Computed properties of AuAlBr4 (Cmmm)

This crystal was derived from CuAlBr4 (Cmmm; itself made from CrBr2 by substitution) by replacing Cu by Au.

We optimised the atoms and lattice with plane-wave PBE+D3(BJ) in VASP, keeping the symmetry. We then ran the hybrid PBEsol0 (PySCF) and r2SCAN+D3(BJ) (GPAW) on the result. For comparison we relaxed it with the machine-learned potential PET-OMAD-S+D3(BJ).

Computing times, on virtual CPUs of a shared server
Method | k-points | One run
PBE+D3(BJ) (VASP) | 4×4×7 | not given
r2SCAN+D3(BJ) (GPAW) | 4×4×7 | 2.2 min on 2 CPUs
PBEsol0 (PySCF) | 2×2×4 | not given
PET-OMAD-S+D3(BJ) | n/a | under 1 s on 1 CPU
One run is the wall time to compute the 6-atom cell from scratch, at fixed geometry with those k-points, plus any analysis of its bands, orbitals and charges, which differs between methods.

A machine-learned potential finds that this structure, once disturbed, distorts and gains at least 113 meV per atom. The formation energy's elemental references include the Br2 molecule.

The crystal is orthorhombic (Cmmm). Its primitive cell in extended XYZ format, in Å:
6
Lattice="4.939 -4.3968 0 4.939 4.3968 0 0 0 3.7913" pbc="T T T"
Al 0 0 0
Au 4.939 0 1.896
Br 4.939 -1.902 0
Br 4.939 1.902 0
Br 1.731 0 1.896
Br 8.147 0 1.896

Al has 6 Br at 2.50 to 2.57 Å; Au has 4 Br at 2.69 Å.

At 0 K, PBE+D3(BJ) finds it unstable, with imaginary vibration at the zone centre (down to 36i cm⁻¹).

Band gap (eV): PBE+D3(BJ) gives 0.13, PBEsol0 gives 1.52, r2SCAN+D3(BJ) gives 0.56
Formation energy (eV/atom): PBE+D3(BJ) gives −0.760, PET-OMAD-S+D3(BJ) gives −0.763
Volume per atom (Å³): PBE+D3(BJ) gives 27.44, PET-OMAD-S+D3(BJ) gives 25.50
Highest TO phonon at Γ (cm⁻¹): PBE+D3(BJ) gives 319, PET-OMAD-S+D3(BJ) gives 319